MoPdS4 (P21/c)

MoPdS4 was modelled from PdSe2 (Pa-3) by replacing 50% of the Pd by Mo in an ordered pattern, then replacing Se by S.

The geometry is from r2SCAN (our DFT code, 500 eV cutoff) under symmetry constraints. Values from the hybrid HSE06 (our DFT code), PBEsol (our DFT code) and the machine-learned potential SevenNet-0 follow a separate relaxation.

Computing times, on virtual CPUs of a shared AMD EPYC server
Method | k-points | One run
r2SCAN (our DFT code) | 5×5×5 | 51 s on 1 CPU
PBEsol (our DFT code) | 5×5×5 | 27 s on 1 CPU
LAK (VASP) | 5×5×5 | not given
mBEEF (VASP) | 5×5×5 | not given
HSE06 (our DFT code) | 5×5×5 | 76 s on 4 CPUs
SevenNet-0 | n/a | under 1 s on 1 CPU
One run is the wall time to compute the 12-atom cell from scratch, at fixed geometry with those k-points, plus any analysis of its bands, orbitals and charges, which differs between methods.

The formation energy's elemental references include the S8 molecule. HSE06 tends to make a metal's bands too wide and its moments too large, so a GGA is often nearer to measurement. The density of states is a broadened average over interpolated bands, and can be 20% or more from the value at the Fermi level itself.

The crystal is monoclinic (P21/c). Its primitive cell in fractional coordinates:
a, b, c = 5.921, 5.774, 5.878 Å; α, β, γ = 90°, 90°, 91.04°
S 0.4026 0.3829 0.3928
S 0.5974 0.6171 0.6072
S 0.0974 0.6171 0.8928
S 0.9026 0.3829 0.1072
S 0.868 0.1056 0.6284
S 0.132 0.8944 0.3716
S 0.632 0.8944 0.1284
S 0.368 0.1056 0.8716
Mo 0 0 0
Mo 0.5 0 0.5
Pd 0.5 0.5 0
Pd 0 0.5 0.5

At 0 K, PBEsol finds no imaginary vibration at the zone centre.

Property | r2SCAN | HSE06 | PBEsol | SevenNet-0
Formation energy (eV/atom) | −0.427 | −0.318 | −0.455 | −0.315
Volume per atom (Å³) | 16.74 | 16.45 | 16.11 | 17.18
Bulk modulus (GPa) | 119 | n/a | 136 | 91
Density of states within 0.4 eV of E_F (states/eV per atom) | 0.55 | 0.38 | 0.55 | n/a
Shear modulus (GPa) | 62 | n/a | 66 | 18
Debye temperature from elasticity (K) | 436 | n/a | 449 | 243
Highest phonon at Γ (cm⁻¹) | n/a | 418 | 417 | 356

It has no band gap in r2SCAN, and the states at the Fermi level are mainly Mo d and S p. It has none in HSE06 either.